Cu5GaAl2 (I4/mmm)

The starting structure is a calculated one from the Alexandria database (agm005963328).

r2SCAN: meta-GGA DFT (our DFT code), gave the structure
PBEsol: plane-wave DFT (our DFT code), relaxed for itself
PET-OMAD-S: machine-learned potential, relaxed for itself

Computing times, on virtual CPUs of a shared AMD EPYC server
Method | k-points | One run
r2SCAN (our DFT code) | 9×9×9 | 49 s on 1 CPU
r2SCAN (VASP) | 9×9×9 | not given
PBEsol (our DFT code) | 9×9×9 | 31 s on 1 CPU
r2SCAN+SOC (our DFT code) | 9×9×9 | 73 s on 2 CPUs
HSE06 (our DFT code) | 9×9×9 | 50 s on 12 CPUs
PET-OMAD-S | n/a | under 1 s on 1 CPU
One run is the wall time to compute the 8-atom cell from scratch, at fixed geometry with those k-points, plus any analysis of its bands, orbitals and charges, which differs between methods.

The density of states is a broadened average over interpolated bands, and can be 20% or more from the value at the Fermi level itself.

Property | r2SCAN | PBEsol | PET-OMAD-S
Formation energy (eV/atom) | −0.167 | −0.167 | −0.162
Volume per atom (Å³) | 12.49 | 12.42 | 12.44
Bulk modulus (GPa) | n/a | 142 | n/a
Density of states at E_F (states/eV per atom) | 0.21 | 0.21 | n/a
Highest phonon at Γ (cm⁻¹) | n/a | 317 | 305

It has no band gap in r2SCAN. It has none in HSE06 either.

At 0 K, PET-OMAD-S finds it unstable, with imaginary vibration at the zone centre (down to 33i cm⁻¹).

data_Cu5GaAl2
_symmetry_space_group_name_H-M 'I4/mmm'
_symmetry_Int_Tables_number 139
_cell_length_a 4.191
_cell_length_b 4.191
_cell_length_c 11.377
_cell_angle_alpha 90
_cell_angle_beta 90
_cell_angle_gamma 90
loop_
_atom_site_label
_atom_site_fract_x
_atom_site_fract_y
_atom_site_fract_z
Al1 0 0 0.2457
Cu1 0 0 0
Cu2 0 0.5 0.1246
Ga1 0 0 0.5